Relaxed structures: Hf2ZrNi4Sb4

In Hf2ZrNi4Sb4, every Sb atom was replaced by P or As. Each began in the structure of Hf2ZrNi4Sb4, and the atoms and the lattice relaxed within its symmetry.

Hf2ZrNi4Sb4 (I-42m), relaxed in PBEsol:
{"group": "I-42m", "cell": {"a": 6.014, "c": 11.866}, "sites": [["Hf", "4d", 0, 0.5, 0.25], ["Ni", "8i", 0.24, 0.24, 0.8707], ["Sb", "4c", 0, 0.5, 0], ["Sb", "4e", 0, 0, 0.2636], ["Zr", "2a", 0, 0, 0]]}

Hf2ZrNi4P4 (I-42m), relaxed in PBEsol:
{"group": "I-42m", "cell": {"a": 5.418, "c": 10.864}, "sites": [["Hf", "4d", 0, 0.5, 0.25], ["Ni", "8i", 0.164, 0.164, 0.4138], ["P", "4c", 0, 0.5, 0], ["P", "4e", 0, 0, 0.2457], ["Zr", "2a", 0, 0, 0]]}

Hf2ZrNi4As4 (I-42m), relaxed in PBEsol:
{"group": "I-42m", "cell": {"a": 5.734, "c": 11.331}, "sites": [["As", "4c", 0, 0.5, 0], ["As", "4e", 0, 0, 0.2572], ["Hf", "4d", 0, 0.5, 0.25], ["Ni", "8i", 0.2485, 0.2485, 0.3751], ["Zr", "2a", 0, 0, 0]]}

Hf2ZrNi4As4 (I-42m), held on the lattice of Hf2ZrNi4Sb4, relaxed in r2SCAN:
{"group": "I-42m", "cell": {"a": 6.053, "c": 11.944}, "sites": [["As", "4c", 0, 0.5, 0], ["As", "4e", 0, 0, 0.253], ["Hf", "4d", 0, 0.5, 0.25], ["Ni", "8i", 0.2431, 0.2431, 0.8697], ["Zr", "2a", 0, 0, 0]]}

Hf2ZrNi4As4 (I-42m), held on the lattice of Hf2ZrNi4Sb4, relaxed in PBEsol:
{"group": "I-42m", "cell": {"a": 6.014, "c": 11.866}, "sites": [["As", "4c", 0, 0.5, 0], ["As", "4e", 0, 0, 0.2539], ["Hf", "4d", 0, 0.5, 0.25], ["Ni", "8i", 0.2436, 0.2436, 0.8703], ["Zr", "2a", 0, 0, 0]]}
